Relaxed structures: Ba5InGa2

One point defect at a time was put into Ba5InGa2: Ga-on-In antisite; O interstitial; Ar interstitial. The perfect cell has 32 atoms. Its lattice was held, and the atoms relaxed.

Ba5InGa2 (I4/mcm), relaxed in r2SCAN:
{"group": "I4/mcm", "cell": {"a": 8.857, "c": 17.293}, "sites": [["Ba", "4c", 0, 0, 0], ["Ba", "16l", 0.1886, 0.3114, 0.1401], ["Ga", "8h", 0.0979, 0.4021, 0.5], ["In", "4a", 0, 0, 0.25]]}

Ba5InGa2 (started in I4/mcm), relaxed in PBEsol (doubtful: it relaxed to a cell whose proportions differ from the given one's by over 8%):
{"group": "Fmmm", "cell": {"a": 12.136, "b": 12.136, "c": 17.178}, "sites": [["Ba", "8e", 0.25, 0.25, 0], ["Ba", "16m", 0, 0.1821, 0.3577], ["Ba", "16n", 0.1818, 0, 0.1425], ["Ga", "8g", 0.1027, 0, 0.5], ["Ga", "8h", 0, 0.1025, 0], ["In", "8f", 0.25, 0.25, 0.25]]}

A neutral Ga-on-In antisite in Ba5InGa2 (I4/mcm), 32-atom cell, relaxed in r2SCAN:
{"group": "C222", "cell": {"a": 12.526, "b": 17.293, "c": 12.526}, "sites": [["Ba", "4g", 0, 0.2724, 0], ["Ba", "4h", 0, 0.2442, 0.5], ["Ba", "8l", 0.0579, 0.1104, 0.2411], ["Ba", "8l", 0.0642, 0.3911, 0.2546], ["Ba", "8l", 0.2381, 0.1098, 0.9409], ["Ba", "8l", 0.2483, 0.3902, 0.5627], ["Ga", "2a", 0, 0, 0], ["Ga", "4k", 0.25, 0.25, 0.1526], ["Ga", "4k", 0.25, 0.25, 0.3483], ["Ga", "8l", 0.1522, 0.2517, 0.7515], ["In", "2b", 0, 0.5, 0], ["In", "2c", 0, 0.5, 0.5], ["In", "2d", 0, 0, 0.5]]}

A neutral Ga-on-In antisite in Ba5InGa2 (I4/mcm), 32-atom cell, relaxed in PBEsol (doubtful: it relaxed to a cell whose proportions differ from the given one's by over 8%):
{"group": "C222", "cell": {"a": 12.136, "b": 17.178, "c": 12.136}, "sites": [["Ba", "4g", 0, 0.272, 0], ["Ba", "4h", 0, 0.2532, 0.5], ["Ba", "8l", 0.0613, 0.1091, 0.2422], ["Ba", "8l", 0.0747, 0.3956, 0.2526], ["Ba", "8l", 0.2373, 0.1072, 0.9348], ["Ba", "8l", 0.2479, 0.1074, 0.5691], ["Ga", "2a", 0, 0, 0], ["Ga", "4k", 0.25, 0.25, 0.1473], ["Ga", "4k", 0.25, 0.25, 0.3523], ["Ga", "8l", 0.1475, 0.2535, 0.7514], ["In", "2b", 0, 0.5, 0], ["In", "2c", 0, 0.5, 0.5], ["In", "2d", 0, 0, 0.5]]}

A neutral O interstitial in Ba5InGa2 (I4/mcm), 32-atom cell, relaxed in r2SCAN:
{"group": "Amm2", "cell": {"a": 12.526, "b": 12.526, "c": 17.293}, "sites": [["Ba", "4c", 0.1885, 0, 0.115], ["Ba", "4c", 0.1906, 0, 0.382], ["Ba", "4c", 0.3163, 0, 0.8979], ["Ba", "4c", 0.34, 0, 0.5867], ["Ba", "4d", 0, 0.1894, 0.6106], ["Ba", "4d", 0, 0.1926, 0.8895], ["Ba", "4e", 0.5, 0.1617, 0.4071], ["Ba", "4e", 0.5, 0.1857, 0.1104], ["Ba", "8f", 0.2602, 0.2326, 0.7501], ["Ga", "4c", 0.0965, 0, 0.7521], ["Ga", "4c", 0.4036, 0, 0.2477], ["Ga", "4d", 0, 0.0982, 0.2505], ["Ga", "4e", 0.5, 0.0963, 0.751], ["In", "8f", 0.2446, 0.2449, 0.0005], ["O", "2b", 0.5, 0, 0.4966]]}

A neutral O interstitial in Ba5InGa2 (I4/mcm), 32-atom cell, relaxed in PBEsol (doubtful: it relaxed to a cell whose proportions differ from the given one's by over 8%):
{"group": "Amm2", "cell": {"a": 12.136, "b": 12.136, "c": 17.178}, "sites": [["Ba", "4c", 0.1846, 0, 0.1125], ["Ba", "4c", 0.1853, 0, 0.3871], ["Ba", "4c", 0.3204, 0, 0.8972], ["Ba", "4c", 0.3387, 0, 0.5897], ["Ba", "4d", 0, 0.1836, 0.6077], ["Ba", "4d", 0, 0.1866, 0.8901], ["Ba", "4e", 0.5, 0.1624, 0.407], ["Ba", "4e", 0.5, 0.1812, 0.1085], ["Ba", "8f", 0.2585, 0.2385, 0.7501], ["Ga", "4c", 0.1016, 0, 0.7508], ["Ga", "4c", 0.3989, 0, 0.2494], ["Ga", "4d", 0, 0.1024, 0.2502], ["Ga", "4e", 0.5, 0.1011, 0.7503], ["In", "8f", 0.2444, 0.2453, 0.0002], ["O", "2b", 0.5, 0, 0.4979]]}

A neutral Ar interstitial in Ba5InGa2 (I4/mcm), 32-atom cell, relaxed in r2SCAN:
{"group": "Amm2", "cell": {"a": 12.526, "b": 12.526, "c": 17.293}, "sites": [["Ar", "2b", 0.5, 0, 0.4991], ["Ba", "4c", 0.1834, 0, 0.1039], ["Ba", "4c", 0.1842, 0, 0.3967], ["Ba", "4c", 0.2977, 0, 0.6227], ["Ba", "4c", 0.3064, 0, 0.8844], ["Ba", "4d", 0, 0.1879, 0.8911], ["Ba", "4d", 0, 0.1885, 0.6083], ["Ba", "4e", 0.5, 0.1885, 0.1114], ["Ba", "4e", 0.5, 0.2074, 0.3822], ["Ba", "8f", 0.2425, 0.2335, 0.249], ["Ga", "4c", 0.0963, 0, 0.7524], ["Ga", "4c", 0.4022, 0, 0.2529], ["Ga", "4d", 0, 0.0972, 0.2505], ["Ga", "4e", 0.5, 0.0981, 0.7453], ["In", "8f", 0.2494, 0.2479, 0.0003]]}

A neutral Ar interstitial in Ba5InGa2 (I4/mcm), 32-atom cell, relaxed in PBEsol (doubtful: it relaxed to a cell whose proportions differ from the given one's by over 8%):
{"group": "Amm2", "cell": {"a": 12.136, "b": 12.136, "c": 17.178}, "sites": [["Ar", "2b", 0.5, 0, 0.4982], ["Ba", "4c", 0.1788, 0, 0.1039], ["Ba", "4c", 0.1798, 0, 0.3977], ["Ba", "4c", 0.2983, 0, 0.6205], ["Ba", "4c", 0.3114, 0, 0.8877], ["Ba", "4d", 0, 0.1829, 0.6061], ["Ba", "4d", 0, 0.1835, 0.8939], ["Ba", "4e", 0.5, 0.1821, 0.109], ["Ba", "4e", 0.5, 0.2063, 0.3822], ["Ba", "8f", 0.2412, 0.2356, 0.2489], ["Ga", "4c", 0.1002, 0, 0.7542], ["Ga", "4c", 0.3978, 0, 0.2538], ["Ga", "4d", 0, 0.1018, 0.2505], ["Ga", "4e", 0.5, 0.1017, 0.7427], ["In", "8f", 0.2512, 0.2487, 0.0004]]}
